Computed properties of PbCdCl4 (P2/m)

This crystal was modelled from PbCdI4 (P2/m; itself made from PbI2 by substitution) by replacing I by Cl.

Method
rev-vdW-DF2: plane-wave DFT (VASP), gave the structure
PBE0: hybrid DFT (PySCF), at the rev-vdW-DF2 geometry
GLLB-SC: DFT with a model potential (GPAW), at the rev-vdW-DF2 geometry

Computing times, on virtual CPUs of a shared server
Method | k-points | One run
rev-vdW-DF2 (VASP) | 4×7×4 | not given
GLLB-SC (GPAW) | 4×7×4 | 84 s on 2 CPUs
PBE0 (PySCF) | 3×4×2 | not given
One run is the wall time to compute the 6-atom cell from scratch, at fixed geometry with those k-points, plus any analysis of its bands, orbitals and charges, which differs between methods.

A machine-learned potential finds that this structure, once disturbed, distorts and gains at least 5 meV per atom. The PBE0 k-mesh misses a band edge, which was reached by a step of 0.08 eV along the rev-vdW-DF2 bands. Spin-orbit coupling is left out of the properties listed below, though the crystal holds Pb.

Properties
Band gap (eV): rev-vdW-DF2 gives 3.24, PBE0 gives 5.01, GLLB-SC gives 5.28
Formation energy (eV/atom): rev-vdW-DF2 gives −1.229
Volume per atom (Å³): rev-vdW-DF2 gives 27.71
Bulk modulus (GPa): rev-vdW-DF2 gives 20

In rev-vdW-DF2 the gap is indirect; the valence edge is mainly Cl p; the conduction edge is mainly Cd s and Pb p.

Stability
At 0 K, rev-vdW-DF2 finds no imaginary vibration at the zone centre.

Structure
The crystal is monoclinic (P2/m). Its primitive cell in JSON:
{"lattice_angstrom": [[5.7427, 0.0, -0.0844], [0.0, 4.0261, 0.0], [-0.0915, 0.0, 7.1931]], "species": ["Cd", "Cl", "Cl", "Cl", "Cl", "Pb"], "fractional": [[0.0, 0.5, 0.5], [0.2679, 0.5, 0.8101], [0.7535, 0.0, 0.6429], [0.2465, 0.0, 0.3571], [0.7321, 0.5, 0.1899], [0.0, 0.0, 0.0]]}